Crystal record: Bi3GaSe6 (R3m)

Bi3GaSe6 was built from Bi3InSe6 (R3m) by replacing In by Ga.

Method
Our DFT code relaxed the cell in r2SCAN+D3(BJ), with our DFT code's soft PAW datasets, plane waves to 500 eV, Gaussian smearing of 0.02 eV. A copy was also relaxed with the hybrid HSE06+D3(BJ) (our DFT code).

Computing times, on virtual CPUs of a shared AMD EPYC server
Method | k-points | One run
r2SCAN+D3(BJ) (our DFT code) | 6×6×6 | 2 min on 1 CPU
r2SCAN+D3(BJ)+SOC (our DFT code) | 6×6×6 | 4 min on 2 CPUs
DD-r2SCANH+SOC (our DFT code) | 4×4×4 | 4.9 min on 16 CPUs
HSE06+D3(BJ) (our DFT code) | 4×4×4 | 1.8 min on 4 CPUs
One run is the wall time to compute the 10-atom cell from scratch, at fixed geometry with those k-points, plus any analysis of its bands, orbitals and charges, which differs between methods. One run of DD-r2SCANH+SOC (our DFT code) leaves out the run for its permittivity. Semilocal runs correct the energies, forces and stresses of HSE06+D3(BJ) (our DFT code) for a coarse k-mesh, and a single run's time leaves them out.

A machine-learned potential finds that this structure, once disturbed, distorts and gains at least 17 meV per atom. Spin-orbit coupling is left out of the properties listed below, though the crystal holds Bi. HSE06+D3(BJ) (our DFT code): In tests on layered crystals, this functional made a layer's own lattice about 1% too small, and put the layers about 3% too close. The HSE06+D3(BJ) k-mesh is coarse, which can put its gap about 0.05 eV off. A review of the runs doubts the band gap from DD-r2SCANH+SOC (our DFT code), as the k-points may have missed a band edge, or a crossing of bands.

Structure
data_Bi3GaSe6
_symmetry_space_group_name_H-M 'R3m'
_symmetry_Int_Tables_number 160
_cell_length_a 4.025
_cell_length_b 4.025
_cell_length_c 57.845
_cell_angle_alpha 90
_cell_angle_beta 90
_cell_angle_gamma 120
loop_
_atom_site_label
_atom_site_fract_x
_atom_site_fract_y
_atom_site_fract_z
Se1 0 0 0.1985
Se2 0 0 0.2964
Se3 0 0 0.4078
Se4 0 0 0.6917
Se5 0 0 0.8031
Se6 0 0 0.915
Ga1 0 0 0.6012
Bi1 0 0 0.9973
Bi2 0 0 0.1023
Bi3 0 0 0.5041

Stability
At 0 K, r2SCAN+D3(BJ) finds a vibration that is very soft or unstable, though HSE06+D3(BJ) finds no imaginary vibration at the zone centre.

Properties
Property | Method and value
Band gap (eV) | r2SCAN+D3(BJ) gives 0.41, HSE06+D3(BJ) gives 0.37
Formation energy (eV/atom) | r2SCAN+D3(BJ) gives −0.426, HSE06+D3(BJ) gives −0.422
Volume per atom (Å³) | r2SCAN+D3(BJ) gives 27.06, HSE06+D3(BJ) gives 25.51
Harmonic-mean electron mass (m_e) | r2SCAN+D3(BJ) gives 0.261, HSE06+D3(BJ) gives 0.197

In r2SCAN+D3(BJ) the gap is indirect; the valence edge is mainly Se p; the conduction edge is mainly Se p, Ga s and Bi p. LDA in the program VASP disagrees on the band gap, giving 0.00 eV. vdW-DF3-opt2 typically makes a semiconductor's gap 1.2 eV too narrow. VdW-DF3-opt2 in the program Quantum ESPRESSO disagrees on the band gap, giving 0.09 eV.